Crystal record: InAlNSb (P-4m2)

This crystal was built from InGaPSb (P-4m2; itself made from InSb by substitution) by replacing Ga by Al, then replacing P by N.

How was it computed?
r2SCAN: meta-GGA DFT (VASP), gave the structure
PBEsol: plane-wave DFT (VASP), relaxed for itself
PET-OMat-S: machine-learned potential, relaxed for itself

Computing times, on virtual CPUs of a shared AMD EPYC server
Method | k-points | One run
r2SCAN (VASP) | 9×9×3 | not given
r2SCAN (GPAW) | 9×9×3 | 3.1 min on 8 CPUs
PBEsol (VASP) | 9×9×3 | not given
MGGAC (VASP) | 9×9×3 | not given
r2SCAN+rVV10 (VASP) | 9×9×3 | not given
HSE06 (VASP) | 5×5×2 | not given
PET-OMat-S | n/a | under 1 s on 1 CPU
One run is the wall time to compute the 8-atom cell from scratch, at fixed geometry with those k-points, plus any analysis of its bands, orbitals and charges, which differs between methods.

The cell's proportions changed by 56% as it relaxed. A machine-learned potential finds that this structure, once disturbed, distorts and gains at least 35 meV per atom. The density of states is a broadened average over interpolated bands, and can be 20% or more from the value at the Fermi level itself.

Where are the atoms?
The crystal is tetragonal, P-4m2 (No. 115), with a = 3.320 Å, c = 14.600 Å. Its sites are N 2e (0, 0, 0.2027); Al 2g (1/2, 0, 0.1488); In 2g (0, 1/2, 0.3129); Sb 1b (1/2, 1/2, 0), 1c (1/2, 1/2, 1/2).

What is known of its stability?
At 0 K, PET-OMat-S finds a vibration that is very soft or unstable.

What does the calculation predict?
Method | Formation energy (eV/atom) | Volume per atom (Å³) | Density of states within 0.4 eV of E_F (states/eV per atom)
r2SCAN | −0.187 | 20.12 | 0.25
PBEsol | −0.141 | 19.86 | 0.28
PET-OMat-S | −0.108 | 20.58 | n/a

It has no band gap in r2SCAN.